Relaxed structures: Cd4ZnS5

In Cd4ZnS5, every Cd atom was replaced by Be or Mg. Each began in the structure of Cd4ZnS5, and the atoms and the lattice relaxed within its symmetry.

Cd4ZnS5 (R3m), relaxed in optB88-vdW (SIESTA):
{"group": "R3m", "cell": {"a": 4.129, "c": 50.982}, "sites": [["Cd", "3a", 0, 0, 0.1964], ["Cd", "3a", 0, 0, 0.4018], ["Cd", "3a", 0, 0, 0.5982], ["Cd", "3a", 0, 0, 0], ["S", "3a", 0, 0, 0.0503], ["S", "3a", 0, 0, 0.2467], ["S", "3a", 0, 0, 0.4523], ["S", "3a", 0, 0, 0.6485], ["S", "3a", 0, 0, 0.8453], ["Zn", "3a", 0, 0, 0.7988]]}

Be4ZnS5 (R3m), relaxed in PBEsol (our DFT code):
{"group": "R3m", "cell": {"a": 3.493, "c": 42.994}, "sites": [["Be", "3a", 0, 0, 0.0022], ["Be", "3a", 0, 0, 0.4], ["Be", "3a", 0, 0, 0.6046], ["Be", "3a", 0, 0, 0.7978], ["S", "3a", 0, 0, 0.1468], ["S", "3a", 0, 0, 0.3514], ["S", "3a", 0, 0, 0.5562], ["S", "3a", 0, 0, 0.7491], ["S", "3a", 0, 0, 0.9536], ["Zn", "3a", 0, 0, 0.2001]]}

Mg4ZnS5 (R3m), relaxed in optB88-vdW (SIESTA):
{"group": "R3m", "cell": {"a": 4.013, "c": 49.215}, "sites": [["Mg", "3a", 0, 0, 0.1974], ["Mg", "3a", 0, 0, 0.4001], ["Mg", "3a", 0, 0, 0.5984], ["Mg", "3a", 0, 0, 0.9993], ["S", "3a", 0, 0, 0.0496], ["S", "3a", 0, 0, 0.2478], ["S", "3a", 0, 0, 0.4505], ["S", "3a", 0, 0, 0.6487], ["S", "3a", 0, 0, 0.8474], ["Zn", "3a", 0, 0, 0.7991]]}
